Computed properties of TeCr3O8 (Pm)

TeCr3O8 was derived from WCr3O8 (Pm; itself made from CrO2 by substitution) by replacing W by Te.

We optimised the atoms and lattice with plane-wave PBE, keeping the symmetry. For comparison we relaxed it with the machine-learned potential PET-OMat-S.

Computing times, on virtual CPUs of a shared Intel Xeon (Granite Rapids) server
Method | k-points | One run
PBE | 7×11×3 | 2.2 min on 4 CPUs
r2SCAN+rVV10 | 7×11×3 | 4.8 min on 2 CPUs
HSE06 | 4×6×2 | 2.3 min on 12 CPUs
PET-OMat-S | n/a | under 1 s on 1 CPU
One run is the wall time to compute the 12-atom cell from scratch, at fixed geometry with those k-points, plus any analysis of its bands, orbitals and charges, which differs between methods.

The density of states is a broadened average over interpolated bands, and can be 20% or more from the value at the Fermi level itself. PBE often misses the gap of magnetic compounds like this one. Bulk TeCr3O8 was computed with parallel spins. At its relaxed geometry under PBE, the lower of two antiparallel starts ends about 160 meV per magnetic atom higher, and no other order was tried.

The crystal is monoclinic (Pm). Its primitive cell in fractional coordinates:
a, b, c = 4.767, 3.047, 9.63 Å; α, β, γ = 90°, 91.99°, 90°
O 0.335 0 0.2818
O 0.1507 0 0.7347
O 0.6431 0.5 0.7292
O 0.8293 0.5 0.235
O 0.7038 0 0.4646
O 0.7907 0 0.9751
O 0.3187 0.5 0.5208
O 0.2046 0.5 0.0664
Cr 0.4709 0 0.6195
Cr 0.034 0 0.1535
Cr 0.5414 0.5 0.3601
Te 0.9778 0.5 0.8594

Property | Method and value
Formation energy (eV/atom) | PBE gives −1.532
Spin moment per atom (μB) | PBE gives 0.50
Volume per atom (Å³) | PBE gives 11.65, PET-OMat-S gives 11.84
Density of states within 0.4 eV of E_F (states/eV per atom) | PBE gives 0.32

It has no band gap in PBE, and the states at the Fermi level are mainly Cr d and O p.

At 0 K, PET-OMat-S finds it unstable, with imaginary vibration at the zone centre (down to 60i cm⁻¹).